Monoclinic Nd2Co19Si3 from first principles

The starting structure is Materials Project mp-1220564.

VASP relaxed the atoms and the lattice in PBE, with PBE PAW potentials (Si, Co, Nd_3), a 520 eV cutoff, Gaussian smearing of 0.1 eV and 4×4×5 k-points along the computed cell's own vectors. The spins are collinear and spin–orbit coupling is left out, so no moment has an orbital part. An atom's moment is the part within a sphere round it, so the atoms' moments needn't add up to the cell's. In a test, such moments on V to Ni lay typically 0.2 to 0.4 μB from measured ordered moments.

Computing times, on virtual CPUs of a shared server
Method | k-points | Work | Runs | Total CPU time
PBE (VASP) | 4×4×5 | 1 cell of 24 atoms, relaxed | 2 | 2.1 h
A total includes any relaxation, mostly from another method's geometry, and further runs for band edges, spin states, other properties or references, whose cells and meshes can differ.

The 4f electrons of Nd are frozen in the core, as in Nd³⁺, so no computed moment includes theirs. By Hund's rules the free ion has 3.27 μB, from spin and orbit together, and a crystal's field can lower that. The PBE formation energy is against the pure elements, each relaxed by the same method, and has no fitted corrections. In a test on known compounds, such values lay typically 0.05 eV per atom from measured enthalpies, and over 0.18 in one case of ten. It doesn't show whether the crystal is stable against other compounds.

Property | Method and value
Net spin moment of the 24-atom cell, without the 4f electrons of Nd | PBE gives 22.55 μB
Formation energy | PBE gives −0.216 eV/atom
Volume | PBE gives 12.45 Å³ per atom

In PBE the state given has parallel spins, and no gap or one of under 0.1 eV. Its spins started with sizes of 2.5 μB on Co. The crystal was relaxed from a start with parallel spins. No other order was tried, so the true one is left open. The relaxation kept the symmetry of the atoms and their starting spins. Any distortions of under 0.02 Å were then averaged out.

The crystal is monoclinic (C2/m). Its 24-atom cell in POSCAR format:
Nd2Co19Si3
1.0
5.7744 -4.8806 -0.0045
5.7744 4.8806 -0.0045
-3.4042 0 5.3053
Si Co Nd
3 19 2
Direct
0 0.5 0.5
0.5 0 0.5
0 0 0.5
0.7471 0.7471 0.3743
0.2529 0.2529 0.6257
0.0799 0.8321 0.7702
0.8321 0.0799 0.7702
0.5808 0.1671 0.9374
0.1671 0.5808 0.9374
0.67 0.4183 0.3575
0.4183 0.67 0.3575
0.3303 0.9214 0.6896
0.9214 0.3303 0.6896
0.9201 0.1679 0.2298
0.1679 0.9201 0.2298
0.4192 0.8329 0.0626
0.8329 0.4192 0.0626
0.33 0.5817 0.6425
0.5817 0.33 0.6425
0.6697 0.0786 0.3104
0.0786 0.6697 0.3104
0.5 0.5 0
0.2528 0.2528 0.1271
0.7472 0.7472 0.8729

Spin moments in μB, without the 4f electrons of Nd, in the same order of atoms:
PBE: −0.06 −0.06 −0.06 1.21 1.21 1.15 1.15 1.34 1.34 1.31 1.31 1.15 1.15 1.15 1.15 1.34 1.34 1.31 1.31 1.15 1.15 1.63 −0.16 −0.16